Relaxed structures: YScAgCu

Films of YScAgCu with (110) faces were cut to different thicknesses. Each has the bulk's composition, and bare surfaces. The in-plane lattice was held at the bulk's, and all atoms relaxed.

YScAgCu (P4mm), relaxed in r2SCAN:
{"group": "P4mm", "cell": {"a": 3.396, "c": 7.023}, "sites": [["Ag", "1b", 0.5, 0.5, 0.7081], ["Cu", "1b", 0.5, 0.5, 0.2674], ["Sc", "1a", 0, 0, 0.4706], ["Y", "1a", 0, 0, 0.0009]]}

The (110) surface of YScAgCu (P4mm), 4.8 Å film, relaxed in r2SCAN:
8
Lattice="7.0218 0 0 0 4.8025 0 0 0 15.3868" pbc="T T F"
Y 0.015 2.401 6.39
Sc 3.682 2.401 6.52
Ag 1.964 0 6.733
Cu 5.244 0 6.844
Cu 5.244 2.401 8.543
Ag 1.964 2.401 8.653
Sc 3.682 0 8.866
Y 0.015 0 8.996

The (110) surface of YScAgCu (P4mm), 4.8 Å film, relaxed in PBEsol:
8
Lattice="6.9355 0 0 0 4.7585 0 0 0 15.3868" pbc="T T F"
Y 0.025 2.379 6.398
Sc 3.626 2.379 6.511
Ag 1.941 0 6.742
Cu 5.179 0 6.868
Cu 5.179 2.379 8.519
Ag 1.941 2.379 8.645
Sc 3.626 0 8.876
Y 0.025 0 8.989

The (110) surface of YScAgCu (P4mm), 7.2 Å film, relaxed in r2SCAN:
12
Lattice="7.0218 0 0 0 4.8025 0 0 0 17.7736" pbc="T T F"
Y 0.002 2.401 6.356
Ag 2.003 0 6.638
Sc 3.709 2.401 6.588
Cu 5.206 0 6.717
Sc 3.721 0 8.887
Y 7.004 0 8.887
Ag 1.991 2.401 8.887
Cu 5.181 2.401 8.887
Ag 2.003 0 11.136
Cu 5.206 0 11.057
Sc 3.709 2.401 11.186
Y 0.002 2.401 11.417

The (110) surface of YScAgCu (P4mm), 7.2 Å film, relaxed in PBEsol:
12
Lattice="6.9355 0 0 0 4.7585 0 0 0 17.7736" pbc="T T F"
Y 0.012 2.379 6.382
Sc 3.66 2.379 6.599
Ag 1.975 0 6.659
Cu 5.145 0 6.74
Sc 3.666 0 8.887
Y 6.917 0 8.887
Ag 1.956 2.379 8.887
Cu 5.127 2.379 8.887
Cu 5.145 0 11.033
Ag 1.975 0 11.115
Sc 3.66 2.379 11.174
Y 0.012 2.379 11.392

The (110) surface of YScAgCu (P4mm), 9.5 Å film, relaxed in r2SCAN:
16
Lattice="7.0218 0 0 0 4.8025 0 0 0 20.1603" pbc="T T F"
Y 7.019 2.401 6.336
Sc 3.693 2.401 6.495
Ag 2.037 0 6.683
Cu 5.165 0 6.75
Cu 5.179 2.401 8.64
Ag 2.016 2.401 8.754
Y 7.006 0 8.882
Sc 3.738 0 8.982
Sc 3.738 2.401 11.179
Y 7.006 2.401 11.279
Ag 2.016 0 11.406
Cu 5.179 0 11.52
Cu 5.165 2.401 13.41
Ag 2.037 2.401 13.478
Sc 3.693 0 13.665
Y 7.019 0 13.824

The (110) surface of YScAgCu (P4mm), 9.5 Å film, relaxed in PBEsol:
16
Lattice="6.9355 0 0 0 4.7585 0 0 0 20.1603" pbc="T T F"
Y 0.008 2.379 6.373
Sc 3.644 2.379 6.507
Ag 2.008 0 6.718
Cu 5.105 0 6.79
Cu 5.121 2.379 8.647
Ag 1.986 2.379 8.755
Y 6.922 0 8.905
Sc 3.682 0 8.995
Sc 3.682 2.379 11.165
Y 6.922 2.379 11.255
Ag 1.986 0 11.406
Cu 5.121 0 11.513
Ag 2.008 2.379 13.442
Cu 5.105 2.379 13.37
Sc 3.644 0 13.653
Y 0.008 0 13.787

The (110) surface of YScAgCu (P4mm), 11.9 Å film, relaxed in r2SCAN:
20
Lattice="7.0218 0 0 0 4.8025 0 0 0 22.5471" pbc="T T F"
Y 0 2.401 6.35
Sc 3.699 2.401 6.521
Ag 2.036 0 6.654
Cu 5.165 0 6.735
Cu 5.164 2.401 8.744
Ag 2.026 2.401 8.82
Sc 3.723 0 8.946
Y 7.005 0 8.866
Ag 2.018 0 11.274
Cu 5.179 0 11.274
Sc 3.741 2.401 11.274
Y 7.016 2.401 11.274
Sc 3.723 0 13.601
Y 7.005 0 13.681
Ag 2.026 2.401 13.728
Cu 5.164 2.401 13.803
Cu 5.165 0 15.812
Ag 2.036 0 15.893
Sc 3.699 2.401 16.026
Y 0 2.401 16.197

The (110) surface of YScAgCu (P4mm), 11.9 Å film, relaxed in PBEsol:
20
Lattice="6.9355 0 0 0 4.7585 0 0 0 22.5471" pbc="T T F"
Y 0.013 2.379 6.399
Sc 3.648 2.379 6.546
Ag 2.004 0 6.699
Cu 5.109 0 6.782
Ag 1.998 2.379 8.836
Cu 5.103 2.379 8.76
Y 6.919 0 8.901
Sc 3.669 0 8.967
Ag 1.987 0 11.274
Cu 5.122 0 11.274
Sc 3.694 2.379 11.274
Y 6.934 2.379 11.274
Sc 3.669 0 13.58
Y 6.919 0 13.647
Ag 1.998 2.379 13.711
Cu 5.103 2.379 13.787
Ag 2.004 0 15.848
Cu 5.109 0 15.765
Sc 3.648 2.379 16.001
Y 0.013 2.379 16.148
